Relaxed structures: Ag3In

The amount of Ni in Ag3In was varied, by putting it in place of one Ag atom in cells of 32, 16 and 8 atoms. In each cell the atoms and the lattice relaxed.

Ag3In (Pm-3m), relaxed in WC (GPAW):
{"group": "Pm-3m", "cell": {"a": 4.144}, "sites": [["Ag", "3c", 0, 0.5, 0.5], ["In", "1a", 0, 0, 0]]}

Ag3In (Pm-3m), relaxed in HSEsol (our DFT code):
{"group": "Pm-3m", "cell": {"a": 4.145}, "sites": [["Ag", "3c", 0, 0.5, 0.5], ["In", "1a", 0, 0, 0]]}

Ni substituting for Ag in Ag3In (Pm-3m), 4.17% Ni, relaxed in r2SCAN (our DFT code):
{"group": "P4/mmm", "cell": {"a": 8.278, "c": 8.448}, "sites": [["Ag", "1b", 0, 0, 0.5], ["Ag", "1c", 0.5, 0.5, 0], ["Ag", "1d", 0.5, 0.5, 0.5], ["Ag", "2e", 0, 0.5, 0.5], ["Ag", "2f", 0, 0.5, 0], ["Ag", "8s", 0, 0.2464, 0.2502], ["Ag", "8t", 0.2496, 0.5, 0.2459], ["In", "4j", 0.2381, 0.2381, 0], ["In", "4k", 0.2515, 0.2515, 0.5], ["Ni", "1a", 0, 0, 0]]}

Ni substituting for Ag in Ag3In (Pm-3m), 4.17% Ni, relaxed in PBEsol (our DFT code):
{"group": "P4/mmm", "cell": {"a": 8.193, "c": 8.346}, "sites": [["Ag", "1b", 0, 0, 0.5], ["Ag", "1c", 0.5, 0.5, 0], ["Ag", "1d", 0.5, 0.5, 0.5], ["Ag", "2e", 0, 0.5, 0.5], ["Ag", "2f", 0, 0.5, 0], ["Ag", "8s", 0, 0.2465, 0.2495], ["Ag", "8t", 0.2497, 0.5, 0.2467], ["In", "4j", 0.2399, 0.2399, 0], ["In", "4k", 0.251, 0.251, 0.5], ["Ni", "1a", 0, 0, 0]]}

Ni substituting for Ag in Ag3In (Pm-3m), 4.17% Ni, relaxed in r2SCAN+SOC (our DFT code):
{"group": "P4/mmm", "cell": {"a": 8.269, "c": 8.452}, "sites": [["Ag", "1b", 0, 0, 0.5], ["Ag", "1c", 0.5, 0.5, 0], ["Ag", "1d", 0.5, 0.5, 0.5], ["Ag", "2e", 0, 0.5, 0.5], ["Ag", "2f", 0, 0.5, 0], ["Ag", "8s", 0, 0.2465, 0.2501], ["Ag", "8t", 0.2497, 0.5, 0.2462], ["In", "4j", 0.2381, 0.2381, 0], ["In", "4k", 0.2513, 0.2513, 0.5], ["Ni", "1a", 0, 0, 0]]}

Ni substituting for Ag in Ag3In (Pm-3m), 4.17% Ni, relaxed in HSE06 (our DFT code):
{"group": "P4/mmm", "cell": {"a": 8.334, "c": 8.485}, "sites": [["Ag", "1b", 0, 0, 0.5], ["Ag", "1c", 0.5, 0.5, 0], ["Ag", "1d", 0.5, 0.5, 0.5], ["Ag", "2e", 0, 0.5, 0.5], ["Ag", "2f", 0, 0.5, 0], ["Ag", "8s", 0, 0.2468, 0.2509], ["Ag", "8t", 0.2498, 0.5, 0.2458], ["In", "4j", 0.2364, 0.2364, 0], ["In", "4k", 0.2516, 0.2516, 0.5], ["Ni", "1a", 0, 0, 0]]}

Ni substituting for Ag in Ag3In (Pm-3m), 4.17% Ni, relaxed in HSEsol (our DFT code):
{"group": "P4/mmm", "cell": {"a": 8.212, "c": 8.34}, "sites": [["Ag", "1b", 0, 0, 0.5], ["Ag", "1c", 0.5, 0.5, 0], ["Ag", "1d", 0.5, 0.5, 0.5], ["Ag", "2e", 0, 0.5, 0.5], ["Ag", "2f", 0, 0.5, 0], ["Ag", "8s", 0, 0.2468, 0.2506], ["Ag", "8t", 0.2498, 0.5, 0.246], ["In", "4j", 0.2375, 0.2375, 0], ["In", "4k", 0.2516, 0.2516, 0.5], ["Ni", "1a", 0, 0, 0]]}

Ni substituting for Ag in Ag3In (Pm-3m), 8.33% Ni, relaxed in r2SCAN (our DFT code):
{"group": "I4/mmm", "cell": {"a": 8.19, "c": 8.517}, "sites": [["Ag", "2b", 0, 0, 0.5], ["Ag", "4c", 0, 0.5, 0], ["Ag", "16n", 0, 0.2473, 0.2545], ["In", "8h", 0.2359, 0.2359, 0], ["Ni", "2a", 0, 0, 0]]}

Ni substituting for Ag in Ag3In (Pm-3m), 8.33% Ni, relaxed in PBEsol (our DFT code):
{"group": "I4/mmm", "cell": {"a": 8.113, "c": 8.407}, "sites": [["Ag", "2b", 0, 0, 0.5], ["Ag", "4c", 0, 0.5, 0], ["Ag", "16n", 0, 0.2473, 0.2532], ["In", "8h", 0.2381, 0.2381, 0], ["Ni", "2a", 0, 0, 0]]}

Ni substituting for Ag in Ag3In (Pm-3m), 8.33% Ni, relaxed in r2SCAN+SOC (our DFT code):
{"group": "I4/mmm", "cell": {"a": 8.188, "c": 8.508}, "sites": [["Ag", "2b", 0, 0, 0.5], ["Ag", "4c", 0, 0.5, 0], ["Ag", "16n", 0, 0.2473, 0.2544], ["In", "8h", 0.236, 0.236, 0], ["Ni", "2a", 0, 0, 0]]}

Ni substituting for Ag in Ag3In (Pm-3m), 8.33% Ni, relaxed in HSE06 (our DFT code):
{"group": "I4/mmm", "cell": {"a": 8.202, "c": 8.644}, "sites": [["Ag", "2b", 0, 0, 0.5], ["Ag", "4c", 0, 0.5, 0], ["Ag", "16n", 0, 0.2477, 0.2548], ["In", "8h", 0.2346, 0.2346, 0], ["Ni", "2a", 0, 0, 0]]}

Ni substituting for Ag in Ag3In (Pm-3m), 8.33% Ni, relaxed in HSEsol (our DFT code):
{"group": "I4/mmm", "cell": {"a": 8.089, "c": 8.487}, "sites": [["Ag", "2b", 0, 0, 0.5], ["Ag", "4c", 0, 0.5, 0], ["Ag", "16n", 0, 0.2477, 0.2543], ["In", "8h", 0.2357, 0.2357, 0], ["Ni", "2a", 0, 0, 0]]}

Ni substituting for Ag in Ag3In (Pm-3m), 16.7% Ni, relaxed in r2SCAN (our DFT code):
{"group": "I4/mmm", "cell": {"a": 5.707, "c": 8.514}, "sites": [["Ag", "2a", 0, 0, 0], ["Ag", "8f", 0.25, 0.25, 0.25], ["In", "4c", 0, 0.5, 0], ["Ni", "2b", 0, 0, 0.5]]}

Ni substituting for Ag in Ag3In (Pm-3m), 16.7% Ni, relaxed in PBEsol (our DFT code):
{"group": "I4/mmm", "cell": {"a": 5.675, "c": 8.363}, "sites": [["Ag", "2a", 0, 0, 0], ["Ag", "8f", 0.25, 0.25, 0.25], ["In", "4c", 0, 0.5, 0], ["Ni", "2b", 0, 0, 0.5]]}

Ni substituting for Ag in Ag3In (Pm-3m), 16.7% Ni, relaxed in WC (GPAW):
{"group": "I4/mmm", "cell": {"a": 5.681, "c": 8.381}, "sites": [["Ag", "2a", 0, 0, 0], ["Ag", "8f", 0.25, 0.25, 0.25], ["In", "4c", 0, 0.5, 0], ["Ni", "2b", 0, 0, 0.5]]}

Ni substituting for Ag in Ag3In (Pm-3m), 16.7% Ni, relaxed in r2SCAN+SOC (our DFT code):
{"group": "I4/mmm", "cell": {"a": 5.707, "c": 8.503}, "sites": [["Ag", "2a", 0, 0, 0], ["Ag", "8f", 0.25, 0.25, 0.25], ["In", "4c", 0, 0.5, 0], ["Ni", "2b", 0, 0, 0.5]]}

Ni substituting for Ag in Ag3In (Pm-3m), 16.7% Ni, relaxed in HSE06 (our DFT code):
{"group": "I4/mmm", "cell": {"a": 5.726, "c": 8.591}, "sites": [["Ag", "2a", 0, 0, 0], ["Ag", "8f", 0.25, 0.25, 0.25], ["In", "4c", 0, 0.5, 0], ["Ni", "2b", 0, 0, 0.5]]}

Ni substituting for Ag in Ag3In (Pm-3m), 16.7% Ni, relaxed in HSEsol (our DFT code):
{"group": "I4/mmm", "cell": {"a": 5.648, "c": 8.452}, "sites": [["Ag", "2a", 0, 0, 0], ["Ag", "8f", 0.25, 0.25, 0.25], ["In", "4c", 0, 0.5, 0], ["Ni", "2b", 0, 0, 0.5]]}

Ni substituting for Ag in Ag3In (Pm-3m), 16.7% Ni, relaxed in LDA (CP2K):
{"group": "I4/mmm", "cell": {"a": 5.63, "c": 8.294}, "sites": [["Ag", "2a", 0, 0, 0], ["Ag", "8f", 0.25, 0.25, 0.25], ["In", "4c", 0, 0.5, 0], ["Ni", "2b", 0, 0, 0.5]]}
